Computed properties of TaNbCo4B4 (Cmmm)

This crystal was modelled from NbCo2B2 (I4/mmm) by replacing 50% of the Nb by Ta in an ordered pattern.

How was it computed?
Structure relaxed by r2SCAN in our DFT code. Relaxed separately: the hybrid HSE06 (our DFT code) and PBEsol (our DFT code).

Computing times, on virtual CPUs of a shared Intel Xeon server
Method | k-points | One run
r2SCAN (our DFT code) | 7×6×7 | 78 s on 1 CPU
PBEsol (our DFT code) | 7×6×7 | 46 s on 1 CPU
r2SCAN-L (VASP) | 7×6×7 | not given
r2SCAN+rVV10 (our DFT code) | 7×6×7 | 49 s on 1 CPU
HSE06 (our DFT code) | 7×6×7 | 70 s on 4 CPUs
RPA@r2SCAN (VASP) | n/a | not given
One run is the wall time to compute the 10-atom cell from scratch, at fixed geometry with those k-points, plus any analysis of its bands, orbitals and charges, which differs between methods. The RPA's time for a cell covers about twenty starts of its program, on the primitive cell and several k-meshes, which count as one run.

The properties listed below are for a state with no moment on Co. HSE06 tends to make a metal's bands too wide and its moments too large, so a GGA is often nearer to measurement. The density of states is a broadened average over interpolated bands, and can be 20% or more from the value at the Fermi level itself.

Where are the atoms?
The crystal is orthorhombic (Cmmm). Its primitive cell in fractional coordinates:
a, b, c = 4.751, 4.749, 4.838 Å; α, β, γ = 90°, 119.41°, 90°
B 0.6093 0 0.2186
B 0.1095 0.5 0.219
B 0.8905 0.5 0.781
B 0.3907 0 0.7814
Co 0.5 0.25 0.5
Co 0 0.75 0.5
Co 0 0.25 0.5
Co 0.5 0.75 0.5
Ta 0 0 0
Nb 0.5 0.5 0

What is known of its stability?
At 0 K, r2SCAN finds no imaginary vibration at the zone centre. The RPA's numerical error is about 5 meV per atom in a crystal with a clear gap and 15 in one without, or at times three times that, so it doesn't resolve smaller differences. Its formation energies count from magnetic elements whose own energies can be 0.1 to 0.2 eV per atom off. Between two structures, the frozen 4f shell of Ta can add up to 5 meV per atom for each 1% by which their volumes differ. In RPA@r2SCAN (VASP), at the r2SCAN geometry, this crystal's formation energy from the elements is −0.470 eV/atom, and its energy of mixing from NbCo2B2 and TaCo2B2 in the I4/mmm structure is 1.3 meV/atom.

What does the calculation predict?
Formation energy (eV/atom): r2SCAN gives −0.502, HSE06 gives −0.358, PBEsol gives −0.622
Volume per atom (Å³): r2SCAN gives 9.51, HSE06 gives 9.40, PBEsol gives 9.42
Bulk modulus (GPa): HSE06 gives 317, PBEsol gives 311
Density of states within 0.4 eV of E_F (states/eV per atom): r2SCAN gives 0.53, HSE06 gives 0.32, PBEsol gives 0.61
Shear modulus (GPa): HSE06 gives 210, PBEsol gives 193
Debye temperature from elasticity (K): HSE06 gives 725, PBEsol gives 696

It has no band gap in r2SCAN, and the states at the Fermi level are mainly Co d. It has none in HSE06 either.